Relaxed structures: SnF2

One point defect at a time was put into SnF2: Sn vacancy (3-fold site); H interstitial. The perfect cell has 48 atoms. Its lattice was held, and the atoms relaxed.

SnF2 (C2/c), relaxed in PBEsol:
{"group": "C2/c", "cell": {"a": 12.816, "b": 4.966, "c": 13.857, "beta": 108.04}, "sites": [["F", "8f", 0.0385, 0.3426, 0.0851], ["F", "8f", 0.1137, 0.2125, 0.3215], ["F", "8f", 0.1736, 0.1542, 0.5394], ["F", "8f", 0.2476, 0.2838, 0.8033], ["Sn", "8f", 0.1149, 0.0187, 0.6848], ["Sn", "8f", 0.1294, 0.4921, 0.4418]]}

A neutral Sn vacancy (3-fold site) in SnF2 (C2/c), 48-atom cell, relaxed in PBEsol:
47
Lattice="6.4077 2.4829 0.0203 -6.4077 7.4486 -0.0203 2.0744 -2.4829 13.1827" pbc="T T T"
F -4.345 6.908 0.354
F 2.022 4.266 0.704
Sn -1.653 7.555 0.722
Sn -1.887 2.594 0.798
F 0.141 6.541 1.235
F 0.204 2.134 1.341
Sn 0.593 0.107 2.34
F 4.261 3.645 2.324
Sn 0.783 4.679 2.457
F -2.384 5.869 2.464
F 2.401 1.036 2.669
F 2.458 6.086 2.877
F -4.922 5.961 3.82
F 1.996 3.526 3.952
Sn -3.191 5.049 4.092
F 0.059 1.071 4.191
Sn 3.7 2.298 4.202
F -1.547 3.972 4.232
F -2.594 6.488 5.271
F 4.191 3.982 5.621
F 2.394 6.553 5.673
Sn -0.312 2.426 5.879
F 2.394 1.656 6.007
F 0.068 5.517 7.076
F -0.004 0.678 7.16
Sn 2.456 0.071 7.406
Sn 2.142 5.048 7.363
F -1.882 3.347 7.637
F 4.433 0.844 7.851
Sn -1.348 5.121 8.765
F 1.978 6.598 8.802
F 2.036 1.557 8.911
Sn 4.998 2.644 8.967
F 0.406 4.023 9.231
F 6.729 1.53 9.368
F -0.247 1.581 10.627
F -0.294 6.521 10.644
Sn 1.522 2.637 10.743
F -2.187 3.936 10.688
Sn 1.444 7.617 10.714
F 4.345 1.566 10.926
F 2.015 0.77 12.063
Sn -2.245 2.7 12.35
F 1.875 5.711 12.255
Sn 4.087 0.11 12.391
F 0.055 3.426 12.636
F 6.49 0.919 12.742

A neutral H interstitial in SnF2 (C2/c), 48-atom cell, spin-polarized, relaxed in PBEsol:
49
Lattice="6.4077 2.4829 0.0203 -6.4077 7.4486 -0.0203 2.0744 -2.4829 13.1827" pbc="T T T"
F 2.106 4.028 0.533
Sn -1.55 7.798 0.499
F -4.558 6.565 0.552
Sn -1.919 2.37 0.705
F 0.081 6.447 0.945
F 0.125 1.555 1.007
Sn 0.48 -0.276 2.256
F 4.25 3.54 2.384
Sn 0.688 4.762 2.353
F 2.368 5.955 2.475
F -2.365 6.483 2.594
F 2.751 0.927 2.674
H -3.069 7.441 2.691
F 1.914 3.477 3.921
F -4.655 5.825 3.985
Sn -2.87 4.811 4.137
F 0.084 5.876 4.204
F -0.119 1.059 4.288
Sn 3.744 2.529 4.287
F 4.039 4.347 5.512
F -2.303 6.525 5.476
Sn -0.24 7.322 5.72
Sn -0.139 2.465 5.813
F 2.259 6.626 6.038
F 2.151 1.711 6.074
F -0.128 0.782 7.114
F -0.062 5.696 7.075
Sn 2.328 0.024 7.368
Sn 2.396 4.975 7.37
F 4.361 0.787 7.663
F -2.006 3.248 7.761
F 2.025 6.459 8.876
F 2.044 1.395 8.952
Sn 4.899 2.567 9
Sn -1.463 5.082 8.964
F 6.636 1.415 9.148
F 0.242 3.929 9.207
F -0.306 1.41 10.516
F -0.292 6.436 10.493
Sn 1.432 7.582 10.643
F 4.372 1.42 10.842
Sn 1.416 2.583 10.771
F -2.123 3.976 10.799
F 1.956 0.751 12.034
F 1.907 5.715 11.98
Sn 3.994 -0.062 12.323
Sn -2.159 2.52 12.333
F -0.046 3.169 12.542
F 6.461 0.641 12.687
